Crystal record: Na2In3Cl5 (C2/m)

Na2In3Cl5 was derived from Na2Tl3Br5 (C2/m) by replacing Tl by In, then replacing Br by Cl.

Our DFT code relaxed the cell in r2SCAN, with our DFT code's soft PAW datasets, plane waves to 500 eV, Gaussian smearing of 0.02 eV. That geometry also served for the hybrid HSE06 (our DFT code). A copy was also relaxed with PBEsol (our DFT code).

Computing times, on virtual CPUs of a shared AMD EPYC server
Method | k-points | One run
r2SCAN (our DFT code) | 6×6×6 | 1.9 min on 1 CPU
PBEsol (our DFT code) | 6×6×6 | 62 s on 1 CPU
mBEEF (VASP) | 6×6×6 | not given
r2SCAN+SOC (our DFT code) | 6×6×6 | 68 s on 4 CPUs
HSE06 (our DFT code) | 3×3×3 | 62 s on 1 CPU
r2SCANh+SOC (our DFT code) | 3×3×3 | 2.8 min on 6 CPUs
One run is the wall time to compute the 10-atom cell from scratch, at fixed geometry with those k-points, plus any analysis of its bands, orbitals and charges, which differs between methods.

The crystal is monoclinic (C2/m). Its primitive cell in extended XYZ format, in Å:
10
Lattice="0 -4.1957 0 -6.8533 2.0978 0.1538 -1.4188 2.0978 -9.5939" pbc="T T T"
Na -6.037 0 -3.85
Na -2.235 0 -5.59
Cl -4.136 2.098 -4.72
Cl -7.379 0 -6.227
Cl -0.893 0 -3.213
Cl -3.283 0 -8.111
Cl -4.989 0 -1.329
In 0 0 0
In -2.864 -2.098 -1.951
In -5.408 2.098 -7.489

Band gap (eV): r2SCAN gives 2.03, HSE06 gives 2.41, PBEsol gives 1.58
Formation energy (eV/atom): r2SCAN gives −1.375, PBEsol gives −1.188
Volume per atom (Å³): r2SCAN gives 27.68, PBEsol gives 26.68
Mean static permittivity: r2SCAN gives 38.2, PBEsol gives 25.1

In r2SCAN the valence edge is mainly In s and Cl p; the conduction edge is mainly In p. In GPAW, PBEsol gives a band gap of 1.44 eV (while in our DFT code it gives 1.58 eV). Local-orbital BLYP in the program SIESTA disagrees on the volume per atom, giving 31.01 Å³.

At 0 K, r2SCAN finds no imaginary vibration at the zone centre, though the machine-learned potential PET-MAD-S 1.6 finds it unstable, with imaginary vibration in a supercell of 80 atoms (down to 49i cm⁻¹).